Relaxed structures: MnN

In MnN, every Mn atom was replaced by Cr, Fe, Zr or In. Each began in the structure of MnN, and the atoms and the lattice relaxed within its symmetry.

MnN (I4/mmm), spin-polarized, relaxed in BEEF-vdW (VASP):
{"group": "I4/mmm", "cell": {"a": 2.968, "c": 4.129}, "sites": [["Mn", "2a", 0, 0, 0], ["N", "2b", 0, 0, 0.5]]}

CrN (I4/mmm), spin-polarized, relaxed in BEEF-vdW (VASP):
{"group": "I4/mmm", "cell": {"a": 2.944, "c": 4.137}, "sites": [["Cr", "2a", 0, 0, 0], ["N", "2b", 0, 0, 0.5]]}

ZrN (Fm-3m), relaxed in PBEsol (VASP):
{"group": "Fm-3m", "cell": {"a": 4.554}, "sites": [["N", "4b", 0, 0, 0.5], ["Zr", "4a", 0, 0, 0]]}

ZrN (started in Fm-3m), relaxed in BEEF-vdW (VASP):
{"group": "I4/mmm", "cell": {"a": 3.254, "c": 4.607}, "sites": [["N", "2b", 0, 0, 0.5], ["Zr", "2a", 0, 0, 0]]}

InN (Fm-3m), relaxed in PBEsol (VASP):
{"group": "Fm-3m", "cell": {"a": 4.65}, "sites": [["In", "4a", 0, 0, 0], ["N", "4b", 0, 0, 0.5]]}

InN (Fm-3m), relaxed in BEEF-vdW (VASP):
{"group": "Fm-3m", "cell": {"a": 4.725}, "sites": [["In", "4a", 0, 0, 0], ["N", "4b", 0, 0, 0.5]]}
